Relaxed structures: NbPt5Cu2

In NbPt5Cu2, every Cu atom was replaced by Zn or Pd. Each began in the structure of NbPt5Cu2, and the atoms and the lattice relaxed within its symmetry.

NbPt5Cu2 (I4/mmm), relaxed in PBEsol (VASP):
{"group": "I4/mmm", "cell": {"a": 3.957, "c": 14.624}, "sites": [["Cu", "4e", 0, 0, 0.252], ["Nb", "2a", 0, 0, 0], ["Pt", "2b", 0, 0, 0.5], ["Pt", "8g", 0, 0.5, 0.1307]]}

NbPt5Zn2 (I4/mmm), relaxed in PBEsol (VASP):
{"group": "I4/mmm", "cell": {"a": 3.935, "c": 15.223}, "sites": [["Nb", "2a", 0, 0, 0], ["Pt", "2b", 0, 0, 0.5], ["Pt", "8g", 0, 0.5, 0.1284], ["Zn", "4e", 0, 0, 0.2539]]}

NbPt5Pd2 (I4/mmm), relaxed in PBEsol (VASP):
{"group": "I4/mmm", "cell": {"a": 3.94, "c": 15.552}, "sites": [["Nb", "2a", 0, 0, 0], ["Pd", "4e", 0, 0, 0.2526], ["Pt", "2b", 0, 0, 0.5], ["Pt", "8g", 0, 0.5, 0.1222]]}

NbPt5Pd2 (I4/mmm), held on the lattice of NbPt5Cu2, relaxed in r2SCAN (VASP):
{"group": "I4/mmm", "cell": {"a": 3.988, "c": 14.669}, "sites": [["Nb", "2a", 0, 0, 0], ["Pd", "4e", 0, 0, 0.2523], ["Pt", "2b", 0, 0, 0.5], ["Pt", "8g", 0, 0.5, 0.1232]]}

NbPt5Pd2 (I4/mmm), held on the lattice of NbPt5Cu2, relaxed in PBEsol (VASP):
{"group": "I4/mmm", "cell": {"a": 3.957, "c": 14.624}, "sites": [["Nb", "2a", 0, 0, 0], ["Pd", "4e", 0, 0, 0.2521], ["Pt", "2b", 0, 0, 0.5], ["Pt", "8g", 0, 0.5, 0.1236]]}
